Relaxed structures: InSe

The amount of Fe in InSe was varied, by putting it in place of one Se atom (site 1 of 2) in cells of 32 and 8 atoms. In each cell the atoms and the lattice relaxed.

InSe (P-6m2), relaxed in r2SCAN+rVV10 (our DFT code):
{"group": "P-6m2", "cell": {"a": 4.019, "c": 16.835}, "sites": [["In", "2g", 0, 0, 0.0827], ["In", "2h", "1/3", "2/3", 0.4173], ["Se", "2g", 0, 0, 0.342], ["Se", "2i", "2/3", "1/3", 0.158]]}

InSe (P-6m2), relaxed in optPBE-vdW (VASP):
{"group": "P-6m2", "cell": {"a": 4.112, "c": 17.161}, "sites": [["In", "2g", 0, 0, 0.0827], ["In", "2h", "1/3", "2/3", 0.4173], ["Se", "2g", 0, 0, 0.3426], ["Se", "2i", "2/3", "1/3", 0.1575]]}

Fe substituting for Se (site 1 of 2) in InSe (P-6m2), 6.25% Fe, spin-polarized, relaxed in r2SCAN+rVV10 (our DFT code):
{"group": "P3m1", "cell": {"a": 8.035, "c": 16.284}, "sites": [["Fe", "1a", 0, 0, 0.2894], ["In", "1a", 0, 0, 0.0783], ["In", "1a", 0, 0, 0.9088], ["In", "1c", "2/3", "1/3", 0.4152], ["In", "1c", "2/3", "1/3", 0.5844], ["In", "3d", 0.1471, 0.2942, 0.4048], ["In", "3d", 0.163, 0.3261, 0.577], ["In", "3d", 0.5006, 0.0012, 0.0964], ["In", "3d", 0.5015, 0.0029, 0.9242], ["Se", "1a", 0, 0, 0.6622], ["Se", "1b", "1/3", "2/3", 0.1707], ["Se", "1b", "1/3", "2/3", 0.8491], ["Se", "3d", 0.0011, 0.5006, 0.3406], ["Se", "3d", 0.0063, 0.5031, 0.6563], ["Se", "3d", 0.3149, 0.1575, 0.1724], ["Se", "3d", 0.342, 0.171, 0.8422]]}

Fe substituting for Se (site 1 of 2) in InSe (P-6m2), 6.25% Fe, spin-polarized, relaxed in rVV10 (our DFT code) (doubtful):
{"group": "P3m1", "cell": {"a": 8.234, "c": 16.115}, "sites": [["Fe", "1a", 0, 0, 0.2814], ["In", "1a", 0, 0, 0.0749], ["In", "1a", 0, 0, 0.9006], ["In", "1c", "2/3", "1/3", 0.415], ["In", "1c", "2/3", "1/3", 0.588], ["In", "3d", 0.1424, 0.2848, 0.399], ["In", "3d", 0.1617, 0.3233, 0.5768], ["In", "3d", 0.5011, 0.0021, 0.1025], ["In", "3d", 0.5022, 0.0043, 0.9242], ["Se", "1a", 0, 0, 0.6665], ["Se", "1b", "1/3", "2/3", 0.1767], ["Se", "1b", "1/3", "2/3", 0.8484], ["Se", "3d", 0.0094, 0.5047, 0.6582], ["Se", "3d", 0.3051, 0.1526, 0.1779], ["Se", "3d", 0.3452, 0.1726, 0.8377], ["Se", "3d", 0.5, 0, 0.3397]]}

Fe substituting for Se (site 1 of 2) in InSe (P-6m2), 6.25% Fe, spin-polarized, relaxed in optPBE-vdW (VASP) (doubtful):
{"group": "P3m1", "cell": {"a": 8.233, "c": 16.358}, "sites": [["Fe", "1a", 0, 0, 0.2827], ["In", "1a", 0, 0, 0.0775], ["In", "1a", 0, 0, 0.9059], ["In", "1c", "2/3", "1/3", 0.4141], ["In", "1c", "2/3", "1/3", 0.5844], ["In", "3d", 0.143, 0.286, 0.3986], ["In", "3d", 0.1613, 0.3227, 0.5743], ["In", "3d", 0.5012, 0.0025, 0.1025], ["In", "3d", 0.5023, 0.0047, 0.9267], ["Se", "1a", 0, 0, 0.6627], ["Se", "1b", "1/3", "2/3", 0.1751], ["Se", "1b", "1/3", "2/3", 0.8524], ["Se", "3d", 0.0088, 0.5044, 0.6538], ["Se", "3d", 0.3061, 0.153, 0.1773], ["Se", "3d", 0.3437, 0.1718, 0.8421], ["Se", "3d", 0.5001, 0.0002, 0.3398]]}

Fe substituting for Se (site 1 of 2) in InSe (P-6m2), 25% Fe, spin-polarized, relaxed in r2SCAN+rVV10 (our DFT code):
8
Lattice="3.8917 0 0 -1.9459 3.3703 0 0 0 15.9733" pbc="T T T"
In 0 0 1.662
Se 1.946 1.123 3.334
Fe 0 0 4.634
In 0 2.247 6.315
In 0 2.247 9.123
Se 0 0 10.495
Se 1.946 1.123 13.505
In 0 0 14.826

Fe substituting for Se (site 1 of 2) in InSe (P-6m2), 25% Fe, spin-polarized, relaxed in rVV10 (our DFT code) (doubtful):
8
Lattice="4.0179 0 0 -2.009 3.4796 0 0 0 15.7426" pbc="T T T"
In 0 0 1.705
Se 2.009 1.16 3.854
Fe 0 0 4.347
In 0 2.32 6.063
In 0 2.32 8.928
Se 0 0 10.285
Se 2.009 1.16 13.225
In 0 0 14.563

Fe substituting for Se (site 1 of 2) in InSe (P-6m2), 25% Fe, spin-polarized, relaxed in optPBE-vdW (VASP) (doubtful):
8
Lattice="4.0442 0 0 -2.0221 3.5024 0 0 0 15.9515" pbc="T T T"
In 0 0 1.749
Se 2.022 1.167 3.88
Fe 0 0 4.399
In 0 2.335 6.139
In 0 2.335 9.026
Se 0 0 10.365
Se 2.022 1.167 13.462
In 0 0 14.785
